Computed properties of TaTi3Ru4Ni4Pt4 (Immm)

TaTi3Ru4Ni4Pt4 was modelled from TaRuCoPt (Pmmm) by replacing Co by Ni, then replacing 75% of the Ta by Ti in an ordered pattern.

We optimised the atoms and lattice with plane-wave r2SCAN in VASP, keeping the symmetry. For comparison we relaxed it with the machine-learned potential MACE-MPA-0.

Computing times, on virtual CPUs of a shared AMD EPYC server
Method | k-points | One run
r2SCAN (VASP) | 6×6×6 | not given
r2SCAN (GPAW) | 6×6×6 | 18 min on 8 CPUs
MACE-MPA-0 | n/a | under 1 s on 1 CPU
One run is the wall time to compute the 16-atom cell from scratch, at fixed geometry with those k-points, plus any analysis of its bands, orbitals and charges, which differs between methods.

The properties listed below are for a state with no moment on Ni. The density of states is a broadened average over interpolated bands, and can be 20% or more from the value at the Fermi level itself.

Formation energy (eV/atom): r2SCAN gives −0.568, MACE-MPA-0 gives −0.552
Volume per atom (Å³): r2SCAN gives 13.66, MACE-MPA-0 gives 13.99
Bulk modulus (GPa): MACE-MPA-0 gives 230
Density of states within 0.4 eV of E_F (states/eV per atom): r2SCAN gives 0.82

It has no band gap in r2SCAN, and the states at the Fermi level are mainly Ru d and Ni d.

At 0 K, MACE-MPA-0 finds no imaginary vibration at the zone centre. Its r2SCAN energy of mixing from TaRuNiPt and TiRuNiPt in the Pmmm structure is −4 meV/atom.

The crystal is orthorhombic (Immm). Its primitive cell in extended XYZ format, in Å:
16
Lattice="3.7817 3.6431 3.9669 -3.7817 3.6431 -3.9669 -3.7817 -3.6431 3.9669" pbc="T T T"
Ni -1.885 3.643 -1.976
Ni -1.896 0 1.991
Ni -1.885 3.643 1.976
Ni -1.896 0 5.943
Ru -5.664 1.805 0
Ru -1.899 1.805 0
Ru 1.883 1.838 3.967
Ru -1.883 1.838 3.967
Ti 0 0 0
Ti -3.782 0 0
Ti 0 0 3.967
Ta 0 3.643 0
Pt 0 1.809 1.993
Pt -3.782 1.834 1.974
Pt 0 1.809 5.941
Pt -3.782 1.834 -1.974